Relaxed structures: KNa2AuO2

One point defect at a time was put into KNa2AuO2: O vacancy; K vacancy. The perfect cell has 24 atoms. Its lattice was held, and the atoms relaxed.

A neutral O vacancy in KNa2AuO2 (Pnnm), 24-atom cell, relaxed in PBE (VASP):
23
Lattice="-5.5439 0 -3.9735 5.5439 0 -3.9735 0 -10.2837 0" pbc="T T T"
K 0.114 -5.238 -7.796
K 2.649 -10.165 -5.96
Na -0.4 -8.036 -5.96
O 1.45 -6.691 -5.96
Au -2.769 -5.15 -5.96
O -1.388 -3.661 -5.96
Na 0.482 -2.382 -5.96
K 0.114 -5.238 -4.125
Na -2.368 -2.76 -4.08
O -1.396 -8.81 -3.963
O 4.148 -8.81 -3.984
Na 2.402 -7.388 -4.02
O -4.27 -1.573 -4.013
Au 5.455 -0.069 -4.005
Na -3.141 -7.388 -3.927
Na 3.176 -2.76 -3.867
O 1.274 -1.573 -3.934
Au -0.089 -0.069 -3.942
K 2.67 -10.166 -1.987
Na -0.451 -7.936 -1.987
O 1.428 -6.661 -1.987
Au -2.559 -4.853 -1.987
Na 0.414 -2.406 -1.987

A neutral K vacancy in KNa2AuO2 (Pnnm), 24-atom cell, spin-polarized, relaxed in PBE (VASP):
{"group": "C2/m", "cell": {"a": 11.088, "b": 7.947, "c": 10.284, "beta": 90.0}, "sites": [["Au", "2a", 0, 0, 0], ["Au", "2b", 0, 0.5, 0], ["Au", "4f", 0.25, 0.25, 0.5], ["K", "2d", 0, 0.5, 0.5], ["K", "4e", 0.25, 0.25, 0], ["Na", "4i", 0.2086, 0, 0.2785], ["Na", "4i", 0.2155, 0.5, 0.2685], ["Na", "8j", 0.0406, 0.2421, 0.7598], ["O", "4i", 0.1164, 0.5, 0.8479], ["O", "4i", 0.1222, 0, 0.8565], ["O", "8j", 0.1396, 0.259, 0.3475]]}
